Relaxed structures: CaLa4Te5

Films of CaLa4Te5 were cut with (001), (100) or (110) faces. Each has the bulk's composition, and bare surfaces. Indices refer to the conventional cell of the ordered crystal (I4/mmm). On the cubic axes of the simpler crystal in which Ca and La aren't told apart, (001) is of the type {100}, (100) is of the type {110} and (110) is of the type {100}. The in-plane lattice was held at the bulk's, and all atoms relaxed.

The (001) surface of CaLa4Te5 (I4/mmm), 16.0 Å film, relaxed in r2SCAN:
10
Lattice="4.5719 0 0 0 4.5719 0 0 0 25.8201" pbc="T T F"
Te 0 0 6.149
La 2.286 2.286 6.663
La 0 0 9.479
Te 2.286 2.286 9.815
Te 0 0 12.91
Ca 2.286 2.286 12.91
Te 2.286 2.286 16.005
La 0 0 16.341
La 2.286 2.286 19.157
Te 0 0 19.671

The (001) surface of CaLa4Te5 (I4/mmm), 16.0 Å film, relaxed in PBEsol:
10
Lattice="4.5018 0 0 0 4.5018 0 0 0 25.8201" pbc="T T F"
Te 0 0 6.295
La 2.251 2.251 6.749
La 0 0 9.587
Te 2.251 2.251 9.861
Te 0 0 12.91
Ca 2.251 2.251 12.91
Te 2.251 2.251 15.959
La 0 0 16.233
La 2.251 2.251 19.071
Te 0 0 19.525

The (100) surface of CaLa4Te5 (I4/mmm), 9.0 Å film, relaxed in r2SCAN:
40
Lattice="32.4415 0 0 0 4.5719 0 0 0 19.7528" pbc="T T F"
Te 6.504 2.286 6.297
Te 13.059 2.286 6.335
Te 19.383 2.286 6.335
Te 25.937 2.286 6.297
Te 0 2.286 6.358
La 3.262 2.286 6.698
La 9.766 2.286 6.718
La 22.676 2.286 6.718
La 29.18 2.286 6.698
Ca 16.221 2.286 6.851
Ca 0 0 8.537
La 6.46 0 8.672
La 12.921 0 8.676
La 19.52 0 8.676
La 25.981 0 8.672
Te 3.166 0 8.816
Te 9.698 0 8.815
Te 22.744 0 8.815
Te 29.275 0 8.816
Te 16.221 0 8.862
Te 0 2.286 10.891
Te 6.523 2.286 10.938
Te 13.054 2.286 10.937
Te 19.387 2.286 10.937
Te 25.919 2.286 10.938
La 3.3 2.286 11.077
La 9.76 2.286 11.081
La 22.681 2.286 11.081
La 29.142 2.286 11.077
Ca 16.221 2.286 11.215
Ca 0 0 12.902
La 6.455 0 13.035
La 25.987 0 13.035
La 12.959 0 13.055
La 19.482 0 13.055
Te 3.162 0 13.418
Te 16.221 0 13.395
Te 29.279 0 13.418
Te 9.716 0 13.456
Te 22.725 0 13.456

The (100) surface of CaLa4Te5 (I4/mmm), 9.0 Å film, relaxed in PBEsol:
40
Lattice="31.9096 0 0 0 4.5018 0 0 0 19.7528" pbc="T T F"
Te 6.394 2.251 6.326
Te 25.515 2.251 6.326
Te 0 2.251 6.404
Te 12.817 2.251 6.373
Te 19.093 2.251 6.373
La 3.205 2.251 6.748
La 28.704 2.251 6.748
La 9.591 2.251 6.779
La 22.319 2.251 6.779
Ca 15.955 2.251 6.882
Ca 0 0 8.578
La 6.351 0 8.666
La 12.712 0 8.693
La 19.198 0 8.693
La 25.559 0 8.666
Te 3.115 0 8.838
Te 28.794 0 8.838
Te 9.537 0 8.85
Te 15.955 0 8.881
Te 22.373 0 8.85
Te 0 2.251 10.872
Te 6.418 2.251 10.902
Te 12.839 2.251 10.914
Te 19.07 2.251 10.914
Te 25.491 2.251 10.902
La 3.243 2.251 11.06
La 9.604 2.251 11.087
La 22.306 2.251 11.087
La 28.667 2.251 11.06
Ca 15.955 2.251 11.175
Ca 0 0 12.871
La 6.364 0 12.974
La 12.749 0 13.005
La 19.16 0 13.005
La 25.546 0 12.974
Te 15.955 0 13.349
Te 3.138 0 13.38
Te 9.561 0 13.427
Te 22.349 0 13.427
Te 28.772 0 13.38

The (110) surface of CaLa4Te5 (I4/mmm), 12.7 Å film, relaxed in r2SCAN:
40
Lattice="16.5398 0.0035 0 -1.2651 6.3407 0 0 0 22.5499" pbc="T T F"
Te 6.395 1.276 6.071
Te 8.88 5.068 6.071
Te 12.787 2.551 6.208
Te 2.488 3.793 6.208
Te 0 0 6.417
Ca -0.633 3.17 6.629
La 3.268 0.652 6.65
La 9.555 1.906 6.654
La 5.72 4.438 6.654
La 12.007 5.692 6.65
La 6.334 1.264 9.386
La 8.94 5.08 9.386
La 12.63 2.52 9.517
La 2.645 3.824 9.517
Ca 0 0 9.623
Te -0.633 3.17 9.71
Te 3.104 0.619 9.77
Te 9.485 1.893 9.832
Te 5.789 4.452 9.832
Te 12.17 5.725 9.77
Te 6.422 1.281 12.717
Te 8.853 5.063 12.717
Te 0 0 12.84
Te 12.803 2.554 12.78
Te 2.472 3.79 12.78
Ca -0.633 3.17 12.927
La 3.278 0.654 13.032
La 11.997 5.69 13.032
La 9.573 1.91 13.163
La 5.702 4.434 13.163
Ca 0 0 15.921
La 6.352 1.267 15.896
La 12.639 2.522 15.9
La 2.635 3.822 15.9
La 8.922 5.077 15.896
Te -0.633 3.17 16.133
Te 3.12 0.623 16.342
Te 12.154 5.722 16.342
Te 9.512 1.898 16.479
Te 5.762 4.446 16.479

The (110) surface of CaLa4Te5 (I4/mmm), 12.7 Å film, relaxed in PBEsol:
40
Lattice="16.2693 0.0001 0 -1.2457 6.2434 0 0 0 22.5499" pbc="T T F"
Te 6.283 1.254 6.192
Te 8.74 4.99 6.192
Te 12.568 2.508 6.303
Te 2.455 3.736 6.303
Te 0 0 6.462
La 3.189 0.636 6.706
La 9.397 1.875 6.715
Ca -0.623 3.122 6.712
La 5.626 4.369 6.715
La 11.835 5.607 6.706
La 6.226 1.242 9.467
La 8.797 5.001 9.467
Ca 0 0 9.633
La 12.451 2.484 9.574
La 2.573 3.759 9.574
Te 3.055 0.609 9.783
Te 9.338 1.863 9.844
Te -0.623 3.122 9.755
Te 5.685 4.38 9.844
Te 11.969 5.634 9.783
Te 6.308 1.259 12.706
Te 8.716 4.985 12.706
Te 0 0 12.795
Te 12.592 2.512 12.767
Te 2.432 3.731 12.767
Ca -0.623 3.122 12.916
La 3.196 0.638 12.976
La 11.828 5.606 12.976
La 9.42 1.88 13.083
La 5.603 4.364 13.083
Ca 0 0 15.838
La 6.249 1.247 15.835
La 12.457 2.486 15.844
La 2.566 3.758 15.844
La 8.774 4.997 15.835
Te -0.623 3.122 16.087
Te 3.078 0.614 16.247
Te 11.945 5.629 16.247
Te 9.363 1.868 16.358
Te 5.66 4.375 16.358
